Computed properties of HfMoNiSi2 (I-4m2)

This crystal was built from HfCoNiSi2 (I-4m2) by replacing Co by Mo.

The geometry is from r2SCAN (our DFT code, 500 eV cutoff) under symmetry constraints. Values from the hybrid HSE06 (our DFT code), PBEsol (our DFT code) and the machine-learned potential PET-OMat-S follow a separate relaxation.

Computing times, on virtual CPUs of a shared AMD EPYC server
Method | k-points | One run
r2SCAN (our DFT code) | 10×10×10 | 51 s on 1 CPU
PBEsol (our DFT code) | 10×10×10 | 41 s on 1 CPU
r2SCAN+SOC (VASP) | 10×10×10 | not given
r2SCAN+rVV10 (our DFT code) | 10×10×10 | 34 s on 1 CPU
HSE06 (our DFT code) | 8×8×8 | 47 s on 4 CPUs
HSE12 (our DFT code) | 8×8×8 | 57 s on 4 CPUs
PET-OMat-S | n/a | under 1 s on 1 CPU
One run is the wall time to compute the 5-atom cell from scratch, at fixed geometry with those k-points, plus any analysis of its bands, orbitals and charges, which differs between methods.

A machine-learned potential finds that this structure, once disturbed, distorts and gains at least 25 meV per atom. The properties listed below are for a state with no moment on Ni. HSE06 tends to make a metal's bands too wide and its moments too large, so a GGA is often nearer to measurement. The density of states is a broadened average over interpolated bands, and can be 20% or more from the value at the Fermi level itself.

data_HfMoNiSi2
_symmetry_space_group_name_H-M 'I-4m2'
_symmetry_Int_Tables_number 119
_cell_length_a 3.777
_cell_length_b 3.777
_cell_length_c 10.501
_cell_angle_alpha 90
_cell_angle_beta 90
_cell_angle_gamma 90
loop_
_atom_site_label
_atom_site_fract_x
_atom_site_fract_y
_atom_site_fract_z
Si1 0 0 0.3908
Mo1 0.5 0 0.25
Ni1 0 0.5 0.25
Hf1 0 0 0

Formation energy (eV/atom): r2SCAN gives −0.421, HSE06 gives −0.452, PBEsol gives −0.467, PET-OMat-S gives −0.439
Volume per atom (Å³): r2SCAN gives 14.98, HSE06 gives 14.95, PBEsol gives 14.80, PET-OMat-S gives 15.14
Density of states at E_F (states/eV per atom): r2SCAN gives 0.62, HSE06 gives 0.40, PBEsol gives 0.71
Highest phonon at Γ (cm⁻¹): r2SCAN gives 513, HSE06 gives 522, PBEsol gives 514, PET-OMat-S gives 492

It has no band gap in r2SCAN, and the states at the Fermi level are mainly Mo d, Hf d and Ni d. It has none in HSE06 or HSE12 either. GAM in the program VASP disagrees on the formation energy, giving −0.603 eV/atom.

At 0 K, r2SCAN finds no imaginary vibration at the zone centre, though PBEsol finds it unstable against strain.